Relaxed structures: Au2CuIn

Films of Au2CuIn with (100) faces were cut to different thicknesses. Each has the bulk's composition, and bare surfaces. Indices refer to the conventional cell of the ordered crystal (I4/mmm). On the tetragonal axes of the simpler crystal in which Cu and In aren't told apart, (100) is of the type {110}. The in-plane lattice was held at the bulk's, and all atoms relaxed.

The (100) surface of Au2CuIn (I4/mmm), 4.2 Å film, relaxed in r2SCAN (VASP):
8
Lattice="7.6095 0 0 0 4.2283 0 0 0 15.0866" pbc="T T F"
In 0 2.114 5.967
Au 2.321 0 6.634
Au 5.289 0 6.634
Cu 3.805 2.114 7.118
Cu 0 0 7.969
Au 1.484 2.114 8.453
Au 6.126 2.114 8.453
In 3.805 0 9.119

The (100) surface of Au2CuIn (I4/mmm), 4.2 Å film, relaxed in PBEsol (VASP):
8
Lattice="7.6167 0 0 0 4.1731 0 0 0 15.0866" pbc="T T F"
In 0 2.087 6.012
Au 2.302 0 6.637
Au 5.315 0 6.637
Cu 3.808 2.087 7.076
Cu 0 0 8.011
Au 1.507 2.087 8.449
Au 6.11 2.087 8.449
In 3.808 0 9.075

The (100) surface of Au2CuIn (I4/mmm), 6.3 Å film, relaxed in r2SCAN (VASP):
12
Lattice="7.6095 0 0 0 4.2283 0 0 0 17.1732" pbc="T T F"
In 0 2.114 6.126
Au 1.941 0 6.526
Au 5.669 0 6.526
Cu 3.805 2.114 6.85
Cu 0 0 8.587
In 3.805 0 8.587
Au 1.627 2.114 8.587
Au 5.983 2.114 8.587
Cu 3.805 2.114 10.323
Au 1.941 0 10.648
Au 5.669 0 10.648
In 0 2.114 11.047

The (100) surface of Au2CuIn (I4/mmm), 6.3 Å film, relaxed in PBEsol (VASP):
12
Lattice="7.6167 0 0 0 4.1731 0 0 0 17.1732" pbc="T T F"
In 0 2.087 6.169
Au 1.933 0 6.562
Au 5.683 0 6.562
Cu 3.808 2.087 6.842
Cu 0 0 8.587
In 3.808 0 8.587
Au 1.652 2.087 8.587
Au 5.965 2.087 8.587
Cu 3.808 2.087 10.331
Au 1.933 0 10.611
Au 5.683 0 10.611
In 0 2.087 11.004

The (100) surface of Au2CuIn (I4/mmm), 8.3 Å film, relaxed in r2SCAN (VASP):
16
Lattice="7.6095 0 0 0 4.2283 0 0 0 19.2598" pbc="T T F"
In 0 2.114 5.985
Au 1.732 0 6.55
Au 5.877 0 6.55
Cu 3.805 2.114 6.835
In 3.805 0 8.469
Au 1.662 2.114 8.51
Au 5.948 2.114 8.51
Cu 0 0 8.926
Cu 3.805 2.114 10.334
Au 2.143 0 10.749
Au 5.467 0 10.749
In 0 2.114 10.791
Cu 0 0 12.425
Au 2.073 2.114 12.71
Au 5.537 2.114 12.71
In 3.805 0 13.274

The (100) surface of Au2CuIn (I4/mmm), 8.3 Å film, relaxed in PBEsol (VASP):
16
Lattice="7.6167 0 0 0 4.1731 0 0 0 19.2598" pbc="T T F"
In 0 2.087 6.122
Au 1.774 0 6.596
Au 5.843 0 6.596
Cu 3.808 2.087 6.807
In 3.808 0 8.499
Au 1.719 2.087 8.562
Au 5.898 2.087 8.562
Cu 0 0 8.831
Cu 3.808 2.087 10.428
Au 2.09 0 10.698
Au 5.527 0 10.698
In 0 2.087 10.761
Cu 0 0 12.453
Au 2.034 2.087 12.664
Au 5.582 2.087 12.664
In 3.808 0 13.138
